Monoclinic Bi3SbSe2STe3 from first principles

Bi3SbSe2STe3 was modelled from Bi3SbS3Te3 (Cm; itself made from Bi2Te3 by substitution) by replacing 66.7% of the S by Se in an ordered pattern.

PBE+D3(BJ): plane-wave DFT (VASP), gave the structure
HSE06@PBE: hybrid DFT (GPAW), at the PBE+D3(BJ) geometry
PET-MAD-S 1.6+D3(BJ): machine-learned potential, relaxed for itself

Computing times, on virtual CPUs of a shared server
Method | k-points | One run
PBE+D3(BJ) (VASP) | 6×4×6 | not given
HSE06@PBE (GPAW) | 3×2×3 | 5 min on 4 CPUs
PET-MAD-S 1.6+D3(BJ) | n/a | under 1 s on 1 CPU
One run is the wall time to compute the 10-atom cell from scratch, at fixed geometry with those k-points, plus any analysis of its bands, orbitals and charges, which differs between methods.

Spin-orbit coupling is left out of the properties listed below, though the crystal holds Bi and Te. The formation energy's elemental references include the S8 molecule.

data_Bi3SbSe2STe3
_symmetry_space_group_name_H-M 'Cm'
_symmetry_Int_Tables_number 8
_cell_length_a 19.703
_cell_length_b 4.21
_cell_length_c 7.299
_cell_angle_alpha 90
_cell_angle_beta 96.47
_cell_angle_gamma 90
loop_
_atom_site_label
_atom_site_fract_x
_atom_site_fract_y
_atom_site_fract_z
S1 0.175 0 0.3759
Se1 0.6856 0 0.9002
Se2 0.8156 0 0.6099
Sb1 0.6091 0 0.2036
Te1 0.0054 0 0.0035
Te2 0.3043 0 0.1068
Te3 0.5054 0 0.4987
Bi1 0.8944 0 0.3066
Bi2 0.3964 0 0.7978
Bi3 0.1088 0 0.697

Property | PBE+D3(BJ) | HSE06@PBE | PET-MAD-S 1.6+D3(BJ)
Band gap (eV) | 0.34 | 0.67 | n/a
Formation energy (eV/atom) | −0.259 | n/a | −0.297
Volume per atom (Å³) | 30.08 | n/a | 30.93
Bulk modulus (GPa) | n/a | n/a | 32

In PBE+D3(BJ) the gap is direct; the valence edge is mainly Te p and Se p; the conduction edge is mainly Bi p and Sb p.

At 0 K, PET-MAD-S 1.6+D3(BJ) finds a vibration that is very soft or unstable.